Crystal record: SrPbCl6 (R-3)

This crystal was modelled from BaPbF6 (R-3) by replacing Ba by Sr, then replacing F by Cl.

r2SCAN: meta-GGA DFT (VASP), gave the structure
HSE06: hybrid DFT (VASP), at the r2SCAN geometry
PBEsol: plane-wave DFT (VASP), relaxed for itself
PET-MAD-S 1.6: machine-learned potential, relaxed for itself

Computing times, on virtual CPUs of a shared Intel Xeon server
Method | k-points | One run
r2SCAN (VASP) | 5×5×5 | not given
r2SCAN (GPAW) | 5×5×5 | 4.2 min on 6 CPUs
PBEsol (VASP) | 5×5×5 | not given
GLLB-SC (GPAW) | 5×5×5 | 4 min on 2 CPUs
HSE06 (VASP) | 6×6×6 | not given
DD-PBE0 (VASP) | 3×3×3 | not given
PET-MAD-S 1.6 | n/a | under 1 s on 1 CPU
One run is the wall time to compute the 8-atom cell from scratch, at fixed geometry with those k-points, plus any analysis of its bands, orbitals and charges, which differs between methods. HSE06 (VASP) takes its exact exchange from every second k-point along each axis. One run of DD-PBE0 (VASP) leaves out the run for its permittivity.

The cell's proportions changed by 50% as it relaxed. Spin-orbit coupling is left out of the properties listed below, though the crystal holds Pb.

Trigonal, R-3 (No. 148, hexagonal axes), with a = 10.718 Å, c = 7.512 Å
Cl 18f (0.2007, 0.1730, 0.292)
Sr 3a (0, 0, 0)
Pb 3b (0, 0, 1/2)

Sr has 6 Cl at 2.98 Å; Pb has 6 Cl at 2.55 Å.

Property | r2SCAN | HSE06 | PBEsol | PET-MAD-S 1.6
Band gap (eV) | 1.85 | 2.69 | 1.51 | n/a
Formation energy (eV/atom) | −1.505 | n/a | −1.322 | −1.538
Volume per atom (Å³) | 31.14 | n/a | 31.70 | 31.35
Bulk modulus (GPa) | 9 | n/a | 6 | n/a
Shear modulus (GPa) | 5 | n/a | 4 | n/a
Highest TO phonon at Γ (cm⁻¹) | n/a | n/a | n/a | 276

In r2SCAN the gap is indirect; the valence edge is mainly Cl p; the conduction edge is mainly Cl p and Pb s. The hybrid DD-PBE0 in the program VASP disagrees on the band gap, giving 3.68 eV. Local-orbital LDA in the program SIESTA has no result, as it relaxes the crystal to another structure.

At 0 K, optPBE-vdW in the program VASP finds no imaginary vibration at the zone centre, though PET-MAD-S 1.6 finds almost no stiffness against one strain.